Relaxed structures: SnSiGe2

Hydrostatic pressure was applied to SnSiGe2. The atoms and the lattice relaxed at each pressure.

SnSiGe2 (Pmm2), relaxed in SCAN (VASP):
{"group": "Pmm2", "cell": {"a": 4.104, "b": 4.124, "c": 5.844}, "sites": [["Ge", "1a", 0, 0, 0.5051], ["Ge", "1b", 0, 0.5, 0.2691], ["Si", "1c", 0.5, 0, 0.7311], ["Sn", "1d", 0.5, 0.5, 0.9947]]}

SnSiGe2 (Pmm2), relaxed in MS0 (VASP):
{"group": "Pmm2", "cell": {"a": 4.115, "b": 4.14, "c": 5.848}, "sites": [["Ge", "1a", 0, 0, 0.5053], ["Ge", "1b", 0, 0.5, 0.2696], ["Si", "1c", 0.5, 0, 0.7303], ["Sn", "1d", 0.5, 0.5, 0.9948]]}

SnSiGe2 (Pmm2), relaxed in HSEsol (VASP):
{"group": "Pmm2", "cell": {"a": 4.081, "b": 4.101, "c": 5.815}, "sites": [["Ge", "1a", 0, 0, 0.5045], ["Ge", "1b", 0, 0.5, 0.2682], ["Si", "1c", 0.5, 0, 0.7325], ["Sn", "1d", 0.5, 0.5, 0.9948]]}

SnSiGe2 (Pmm2), at 1.5 GPa, relaxed in r2SCAN (VASP):
{"group": "Pmm2", "cell": {"a": 4.085, "b": 4.103, "c": 5.82}, "sites": [["Ge", "1a", 0, 0, 0.5049], ["Ge", "1b", 0, 0.5, 0.2686], ["Si", "1c", 0.5, 0, 0.7318], ["Sn", "1d", 0.5, 0.5, 0.9947]]}

SnSiGe2 (Pmm2), at 1.5 GPa, relaxed in PBEsol (Quantum ESPRESSO):
{"group": "Pmm2", "cell": {"a": 4.076, "b": 4.105, "c": 5.806}, "sites": [["Ge", "1a", 0, 0, 0.5048], ["Ge", "1b", 0, 0.5, 0.2693], ["Si", "1c", 0.5, 0, 0.7318], ["Sn", "1d", 0.5, 0.5, 0.9942]]}

SnSiGe2 (Pmm2), at 1.5 GPa, relaxed in LDA (GPAW):
{"group": "Pmm2", "cell": {"a": 4.045, "b": 4.07, "c": 5.755}, "sites": [["Ge", "1a", 0, 0, 0.5043], ["Ge", "1b", 0, 0.5, 0.2683], ["Si", "1c", 0.5, 0, 0.7326], ["Sn", "1d", 0.5, 0.5, 0.9948]]}

SnSiGe2 (Pmm2), at 1.5 GPa, relaxed in MS0 (VASP):
{"group": "Pmm2", "cell": {"a": 4.079, "b": 4.105, "c": 5.815}, "sites": [["Ge", "1a", 0, 0, 0.5054], ["Ge", "1b", 0, 0.5, 0.2701], ["Si", "1c", 0.5, 0, 0.7299], ["Sn", "1d", 0.5, 0.5, 0.9946]]}

SnSiGe2 (Pmm2), at 1.5 GPa, relaxed in HSE06 (VASP):
{"group": "Pmm2", "cell": {"a": 4.083, "b": 4.104, "c": 5.827}, "sites": [["Ge", "1a", 0, 0, 0.5048], ["Ge", "1b", 0, 0.5, 0.2683], ["Si", "1c", 0.5, 0, 0.7324], ["Sn", "1d", 0.5, 0.5, 0.9944]]}

SnSiGe2 (Pmm2), at 1.5 GPa, relaxed in HSEsol (VASP):
{"group": "Pmm2", "cell": {"a": 4.053, "b": 4.074, "c": 5.779}, "sites": [["Ge", "1a", 0, 0, 0.5045], ["Ge", "1b", 0, 0.5, 0.2685], ["Si", "1c", 0.5, 0, 0.7322], ["Sn", "1d", 0.5, 0.5, 0.9948]]}

SnSiGe2 (Pmm2), at 3 GPa, relaxed in r2SCAN (VASP):
{"group": "Pmm2", "cell": {"a": 4.058, "b": 4.077, "c": 5.784}, "sites": [["Ge", "1a", 0, 0, 0.5049], ["Ge", "1b", 0, 0.5, 0.2688], ["Si", "1c", 0.5, 0, 0.7316], ["Sn", "1d", 0.5, 0.5, 0.9947]]}

SnSiGe2 (Pmm2), at 3 GPa, relaxed in PBEsol (Quantum ESPRESSO):
{"group": "Pmm2", "cell": {"a": 4.048, "b": 4.076, "c": 5.768}, "sites": [["Ge", "1a", 0, 0, 0.5048], ["Ge", "1b", 0, 0.5, 0.2696], ["Si", "1c", 0.5, 0, 0.7315], ["Sn", "1d", 0.5, 0.5, 0.9942]]}

SnSiGe2 (Pmm2), at 3 GPa, relaxed in LDA (GPAW):
{"group": "Pmm2", "cell": {"a": 4.021, "b": 4.043, "c": 5.719}, "sites": [["Ge", "1a", 0, 0, 0.5044], ["Ge", "1b", 0, 0.5, 0.2684], ["Si", "1c", 0.5, 0, 0.7323], ["Sn", "1d", 0.5, 0.5, 0.9949]]}

SnSiGe2 (Pmm2), at 3 GPa, relaxed in MS0 (VASP):
{"group": "Pmm2", "cell": {"a": 4.048, "b": 4.076, "c": 5.784}, "sites": [["Ge", "1a", 0, 0, 0.5052], ["Ge", "1b", 0, 0.5, 0.2704], ["Si", "1c", 0.5, 0, 0.7298], ["Sn", "1d", 0.5, 0.5, 0.9946]]}

SnSiGe2 (Pmm2), at 3 GPa, relaxed in HSE06 (VASP):
{"group": "Pmm2", "cell": {"a": 4.056, "b": 4.078, "c": 5.791}, "sites": [["Ge", "1a", 0, 0, 0.5048], ["Ge", "1b", 0, 0.5, 0.2686], ["Si", "1c", 0.5, 0, 0.7322], ["Sn", "1d", 0.5, 0.5, 0.9944]]}

SnSiGe2 (Pmm2), at 3 GPa, relaxed in HSEsol (VASP):
{"group": "Pmm2", "cell": {"a": 4.028, "b": 4.05, "c": 5.745}, "sites": [["Ge", "1a", 0, 0, 0.5044], ["Ge", "1b", 0, 0.5, 0.2688], ["Si", "1c", 0.5, 0, 0.732], ["Sn", "1d", 0.5, 0.5, 0.9948]]}

SnSiGe2 (Pmm2), at 4.5 GPa, relaxed in r2SCAN (VASP):
{"group": "Pmm2", "cell": {"a": 4.033, "b": 4.052, "c": 5.751}, "sites": [["Ge", "1a", 0, 0, 0.5049], ["Ge", "1b", 0, 0.5, 0.2691], ["Si", "1c", 0.5, 0, 0.7313], ["Sn", "1d", 0.5, 0.5, 0.9947]]}

SnSiGe2 (Pmm2), at 4.5 GPa, relaxed in PBEsol (Quantum ESPRESSO):
{"group": "Pmm2", "cell": {"a": 4.026, "b": 4.048, "c": 5.732}, "sites": [["Ge", "1a", 0, 0, 0.5049], ["Ge", "1b", 0, 0.5, 0.2696], ["Si", "1c", 0.5, 0, 0.7311], ["Sn", "1d", 0.5, 0.5, 0.9944]]}

SnSiGe2 (Pmm2), at 4.5 GPa, relaxed in LDA (GPAW):
{"group": "Pmm2", "cell": {"a": 3.999, "b": 4.019, "c": 5.685}, "sites": [["Ge", "1a", 0, 0, 0.5045], ["Ge", "1b", 0, 0.5, 0.2685], ["Si", "1c", 0.5, 0, 0.7321], ["Sn", "1d", 0.5, 0.5, 0.9949]]}

SnSiGe2 (Pmm2), at 4.5 GPa, relaxed in SCAN (VASP):
{"group": "Pmm2", "cell": {"a": 4.026, "b": 4.051, "c": 5.727}, "sites": [["Ge", "1a", 0, 0, 0.5051], ["Ge", "1b", 0, 0.5, 0.2698], ["Si", "1c", 0.5, 0, 0.7308], ["Sn", "1d", 0.5, 0.5, 0.9943]]}

SnSiGe2 (Pmm2), at 4.5 GPa, relaxed in MS0 (VASP):
{"group": "Pmm2", "cell": {"a": 4.021, "b": 4.052, "c": 5.751}, "sites": [["Ge", "1a", 0, 0, 0.5047], ["Ge", "1b", 0, 0.5, 0.2705], ["Si", "1c", 0.5, 0, 0.73], ["Sn", "1d", 0.5, 0.5, 0.9949]]}

SnSiGe2 (Pmm2), at 4.5 GPa, relaxed in HSE06 (VASP):
{"group": "Pmm2", "cell": {"a": 4.032, "b": 4.053, "c": 5.758}, "sites": [["Ge", "1a", 0, 0, 0.5048], ["Ge", "1b", 0, 0.5, 0.2688], ["Si", "1c", 0.5, 0, 0.7319], ["Sn", "1d", 0.5, 0.5, 0.9944]]}

SnSiGe2 (Pmm2), at 4.5 GPa, relaxed in HSEsol (VASP):
{"group": "Pmm2", "cell": {"a": 4.005, "b": 4.025, "c": 5.712}, "sites": [["Ge", "1a", 0, 0, 0.5045], ["Ge", "1b", 0, 0.5, 0.2689], ["Si", "1c", 0.5, 0, 0.7317], ["Sn", "1d", 0.5, 0.5, 0.9949]]}
